Relaxed structures: SiGe

The amount of Sb in SiGe was varied, by putting it in place of one Ge atom (site 4 of 6) in cells of 24 and 12 atoms. In each cell the atoms and the lattice relaxed.

SiGe (Pm), relaxed in PBE (Quantum ESPRESSO):
{"group": "Pm", "cell": {"a": 6.855, "b": 3.965, "c": 9.693, "beta": 90.06}, "sites": [["Ge", "1a", 0.6668, 0, 0.5878], ["Ge", "1a", 0.6709, 0, 0.3308], ["Ge", "1b", 0.1623, 0.5, 0.3314], ["Ge", "1b", 0.1667, 0.5, 0.5878], ["Ge", "1b", 0.499, 0.5, 0.2437], ["Ge", "1b", 0.8343, 0.5, 0.9187], ["Si", "1a", 0.0012, 0, 0.2459], ["Si", "1a", 0.0046, 0, 0.0014], ["Si", "1a", 0.3324, 0, 0.9166], ["Si", "1a", 0.3326, 0, 0.6716], ["Si", "1b", 0.4953, 0.5, 0.9948], ["Si", "1b", 0.8339, 0.5, 0.6695]]}

Sb substituting for Ge (site 4 of 6) in SiGe (Pm), 8.33% Sb, relaxed in PBE (Quantum ESPRESSO):
24
Lattice="-6.939 -3.9892 0.0009 6.939 -3.9892 -0.0009 -0.0013 3.9892 9.7316" pbc="T T T"
Si -6.894 -3.989 0.011
Si 0.049 -3.989 0.031
Ge -3.497 -1.962 2.342
Ge 3.442 -2.027 2.341
Si 0.039 -3.989 2.389
Si 0.008 0 2.381
Ge -2.282 -3.989 3.025
Ge 1.123 -5.993 3.214
Ge 1.123 -1.985 3.214
Ge -2.269 0 3.202
Sb -2.317 -3.989 5.72
Ge -5.775 -1.978 5.713
Ge 1.164 -2.011 5.712
Ge -2.331 0 5.71
Si -1.078 -1.869 6.585
Si -4.626 0 6.56
Si 2.163 0 6.597
Si -1.078 1.869 6.585
Si -4.64 0 8.935
Si 2.29 0 8.948
Ge -1.148 -1.986 8.996
Ge -1.148 1.986 8.996
Si -3.515 -1.996 9.654
Si 3.424 -1.993 9.653

Sb substituting for Ge (site 4 of 6) in SiGe (Pm), 16.7% Sb, relaxed in PBE (Quantum ESPRESSO):
12
Lattice="0 -4.0344 0 -6.9341 0 0.0262 0.0374 0 -9.8551" pbc="T T T"
Si -6.842 0 -9.79
Ge -3.484 -2.017 -7.512
Si -6.857 0 -7.426
Ge -2.245 0 -6.802
Ge -5.794 -2.017 -6.58
Ge -5.736 -2.017 -4.061
Sb -2.311 0 -4.076
Si -0.996 -2.017 -3.103
Si -4.764 0 -3.127
Si -4.642 0 -0.771
Ge -1.135 -2.017 -0.687
Si -3.528 -2.017 -0.083
